Relaxed structures: Fe3Ni

Hydrostatic pressure was applied to Fe3Ni. The atoms and the lattice relaxed at each pressure.

Fe3Ni (Fm-3m), at 3 GPa, spin-polarized, relaxed in PBEsol (VASP):
{"group": "Fm-3m", "cell": {"a": 5.594}, "sites": [["Fe", "4b", 0, 0, 0.5], ["Fe", "8c", 0.25, 0.25, 0.25], ["Ni", "4a", 0, 0, 0]]}

Fe3Ni (Fm-3m), at 6 GPa, spin-polarized, relaxed in PBEsol (VASP):
{"group": "Fm-3m", "cell": {"a": 5.57}, "sites": [["Fe", "4b", 0, 0, 0.5], ["Fe", "8c", 0.25, 0.25, 0.25], ["Ni", "4a", 0, 0, 0]]}

Fe3Ni (Fm-3m), at 9 GPa, spin-polarized, relaxed in PBEsol (VASP):
{"group": "Fm-3m", "cell": {"a": 5.546}, "sites": [["Fe", "4b", 0, 0, 0.5], ["Fe", "8c", 0.25, 0.25, 0.25], ["Ni", "4a", 0, 0, 0]]}

Fe3Ni (Fm-3m), at 12 GPa, spin-polarized, relaxed in PBEsol (VASP):
{"group": "Fm-3m", "cell": {"a": 5.524}, "sites": [["Fe", "4b", 0, 0, 0.5], ["Fe", "8c", 0.25, 0.25, 0.25], ["Ni", "4a", 0, 0, 0]]}
